Relaxed structures: MgHgI2

In MgHgI2, every Hg atom was replaced by Zn or Cd. Each began in the structure of MgHgI2, and the atoms and the lattice relaxed within its symmetry.

MgHgI2 (P63/mmc), relaxed in r2SCAN (our DFT code):
{"group": "P6_3/mmc", "cell": {"a": 4.145, "c": 23.041}, "sites": [["Hg", "2c", "1/3", "2/3", 0.25], ["I", "4f", "1/3", "2/3", 0.0729], ["Mg", "2a", 0, 0, 0]]}

MgHgI2 (P63/mmc), relaxed in vdW-DF3-opt2 (Quantum ESPRESSO):
{"group": "P6_3/mmc", "cell": {"a": 4.109, "c": 22.31}, "sites": [["Hg", "2c", "1/3", "2/3", 0.25], ["I", "4f", "1/3", "2/3", 0.0759], ["Mg", "2a", 0, 0, 0]]}

MgZnI2 (P63/mmc), unstable to distortion according to a learned potential, relaxed in PBEsol (our DFT code):
{"group": "P6_3/mmc", "cell": {"a": 4.078, "c": 22.22}, "sites": [["I", "4f", "1/3", "2/3", 0.076], ["Mg", "2a", 0, 0, 0], ["Zn", "2c", "1/3", "2/3", 0.25]]}

MgZnI2 (P63/mmc), unstable to distortion according to a learned potential, relaxed in vdW-DF3-opt2 (Quantum ESPRESSO):
{"group": "P6_3/mmc", "cell": {"a": 4.105, "c": 22.123}, "sites": [["I", "4f", "1/3", "2/3", 0.0766], ["Mg", "2a", 0, 0, 0], ["Zn", "2c", "1/3", "2/3", 0.25]]}

MgCdI2 (P63/mmc), unstable to distortion according to a learned potential, relaxed in PBEsol (our DFT code) (doubtful: two programs disagree under PBEsol):
{"group": "P6_3/mmc", "cell": {"a": 4.061, "c": 22.622}, "sites": [["Cd", "2c", "1/3", "2/3", 0.25], ["I", "4f", "1/3", "2/3", 0.0749], ["Mg", "2a", 0, 0, 0]]}

MgCdI2 (P63/mmc), unstable to distortion according to a learned potential, relaxed in vdW-DF3-opt2 (Quantum ESPRESSO):
{"group": "P6_3/mmc", "cell": {"a": 4.1, "c": 22.551}, "sites": [["Cd", "2c", "1/3", "2/3", 0.25], ["I", "4f", "1/3", "2/3", 0.0752], ["Mg", "2a", 0, 0, 0]]}

MgZnI2 (P63/mmc), held on the lattice of MgHgI2, relaxed in r2SCAN (our DFT code):
{"group": "P6_3/mmc", "cell": {"a": 4.146, "c": 23.043}, "sites": [["I", "4f", "1/3", "2/3", 0.0729], ["Mg", "2a", 0, 0, 0], ["Zn", "2c", "1/3", "2/3", 0.25]]}

MgZnI2 (P63/mmc), held on the lattice of MgHgI2, relaxed in PBEsol (our DFT code):
{"group": "P6_3/mmc", "cell": {"a": 4.088, "c": 22.561}, "sites": [["I", "4f", "1/3", "2/3", 0.0747], ["Mg", "2a", 0, 0, 0], ["Zn", "2c", "1/3", "2/3", 0.25]]}

MgZnI2 (P63/mmc), held on the lattice of MgHgI2, relaxed in vdW-DF3-opt2 (Quantum ESPRESSO):
{"group": "P6_3/mmc", "cell": {"a": 4.108, "c": 22.311}, "sites": [["I", "4f", "1/3", "2/3", 0.076], ["Mg", "2a", 0, 0, 0], ["Zn", "2c", "1/3", "2/3", 0.25]]}
